Computed properties of SnAs2Se2Te2 (R3m)

SnAs2Se2Te2 was derived from SnSb2Se2Te2 (R3m; itself made from GeSb2Te4 by substitution) by replacing Sb by As.

How was it computed?
We optimised the atoms and lattice with plane-wave rev-vdW-DF2 in Quantum ESPRESSO, keeping the symmetry.

Computing times, on virtual CPUs of a shared server
Method | k-points | One run
rev-vdW-DF2 (Quantum ESPRESSO) | 10×10×10 | 6.2 min on 16 CPUs
One run is the wall time to compute the 7-atom cell from scratch, at fixed geometry with those k-points, plus any analysis of its bands, orbitals and charges, which differs between methods.

Where are the atoms?
The crystal is trigonal (R3m). Its primitive cell in fractional coordinates:
a, b, c = 4.075, 4.075, 13.149 Å; α, β, γ = 90°, 98.92°, 120°
Se 0.732 0.866 0.598
Se 0.5873 0.2936 0.8809
Sn 0.1445 0.5722 0.7167
As 0.8543 0.4272 0.2814
As 0.9951 0.9975 0.9926
Te 0.2689 0.1345 0.4034
Te 0.4179 0.709 0.1269

Sn has 6 Se at 2.81 to 3.17 Å.

What does the calculation predict?
Property | rev-vdW-DF2
Volume per atom (Å³) | 26.58

What is known of its stability?
At 0 K, local-orbital LDA in the program CP2K finds no imaginary vibration at the zone centre.